AgIn5S8 (P-42m)

AgIn5S8 was built from AgIn5Te8 (P-42m) by replacing Te by S.

How was it computed?
r2SCAN: meta-GGA DFT (our DFT code), gave the structure
HSE06: hybrid DFT (VASP), at the r2SCAN geometry

Computing times, on virtual CPUs of a shared AMD EPYC server
Method | k-points | One run
r2SCAN (our DFT code) | 5×5×2 | 78 s on 1 CPU
mTASK (VASP) | 5×5×2 | not given
SCAN (VASP) | 5×5×2 | not given
M05-2X (VASP) | 3×3×1 | not given
HSE06 (VASP) | 3×3×1 | not given
One run is the wall time to compute the 14-atom cell from scratch, at fixed geometry with those k-points, plus any analysis of its bands, orbitals and charges, which differs between methods.

The formation energy's elemental references include the S8 molecule. For the thermal conductivity, force constants were fitted to randomly displaced supercells, with k-meshes of their own, for the phonons' Boltzmann equation with three-phonon, four-phonon and isotope scattering. The crystal is perfect, ordered and at its 0 K volume, and conduction and scattering by electrons are left out. With r2SCAN or PBEsol, half of about 90 measured crystals came within a fifth and nine in ten within a factor of 2, not counting the softest and most anharmonic, for which no value is given. Heat that tunnels between modes is added, by Wigner's formula. A learned potential lacks long-range dipole forces, and is typically 10 to 25% from DFT.

Where are the atoms?
{"space_group": "P-42m (No. 111)", "abc_angstrom": [5.605, 5.605, 11.54], "angles": [90, 90, 90], "sites": [["Ag", "1a", 0, 0, 0], ["In", "1b", 0.5, 0.5, 0.5], ["In", "4m", 0, 0.5, 0.2481], ["S", "4n", 0.2344, 0.2344, 0.3857], ["S", "4n", 0.2654, 0.7346, 0.126]]}

What does the calculation predict?
Method | Band gap (eV) | Formation energy (eV/atom) | Volume per atom (Å³) | Mean lattice thermal conductivity at 300 K (W/(m K))
r2SCAN | 1.06 | −0.700 | 25.90 | 2.54
HSE06 | 1.75 | n/a | n/a | n/a

In r2SCAN the gap is indirect; the valence edge is mainly S p and Ag d; the conduction edge is mainly In s and S p. M05-2X typically makes a semiconductor's gap 2.1 eV too wide. The hybrid M05-2X in the program VASP disagrees on the band gap, giving 4.02 eV. The machine-learned potential PET-MAD-S 1.6 disagrees on the mean lattice thermal conductivity at 300 K, giving 1.47 W/(m K).

What has been measured?
A sample of this composition has been made, with a cell that fits Fd-3m (Bodnar et al., 2018).

What is known of its stability?
At 0 K, r2SCAN finds no imaginary vibration at the zone centre.